Computed properties of WPt12Cu3 (P4/mmm)

The starting structure is a calculated one from the Alexandria database (agm005872022).

Structure relaxed by PBEsol in our DFT code. Also run on that structure: r2SCAN (VASP). Relaxed separately: the machine-learned potential MACE-MPA-0 and the hybrid HSE06 (our DFT code).

Computing times, on virtual CPUs of a shared AMD EPYC server
Method | k-points | One run
PBEsol (our DFT code) | 9×9×2 | 80 s on 1 CPU
TM (VASP) | 9×9×2 | not given
r2SCAN (VASP) | 9×9×2 | not given
HSE06 (our DFT code) | 9×9×2 | 40 s on 16 CPUs
MACE-MPA-0 | n/a | under 1 s on 1 CPU
One run is the wall time to compute the 16-atom cell from scratch, at fixed geometry with those k-points, plus any analysis of its bands, orbitals and charges, which differs between methods.

HSE06 tends to make a metal's bands too wide and its moments too large, so a GGA is often nearer to measurement. The density of states is a broadened average over interpolated bands, and can be 20% or more from the value at the Fermi level itself.

Property | Method and value
Formation energy (eV/atom) | PBEsol gives −0.163, MACE-MPA-0 gives −0.167, HSE06 gives −0.221
Bulk modulus (GPa) | PBEsol gives 269, MACE-MPA-0 gives 230, HSE06 gives 253
Density of states within 0.4 eV of E_F (states/eV per atom) | PBEsol gives 0.85, r2SCAN gives 0.78, HSE06 gives 0.59
Shear modulus (GPa) | PBEsol gives 92, MACE-MPA-0 gives 83, HSE06 gives 81

At 0 K, PBEsol finds no imaginary vibration at the zone centre.

The crystal is tetragonal, P4/mmm (No. 123), with a = 3.879 Å, c = 15.320 Å. Its sites are Cu 1b (0, 0, 1/2), 2g (0, 0, 0.2544); W 1a (0, 0, 0); Pt 1c (1/2, 1/2, 0), 1d (1/2, 1/2, 1/2), 2h (1/2, 1/2, 0.2519), 4i (0, 1/2, 0.1254), 4i (0, 1/2, 0.3761).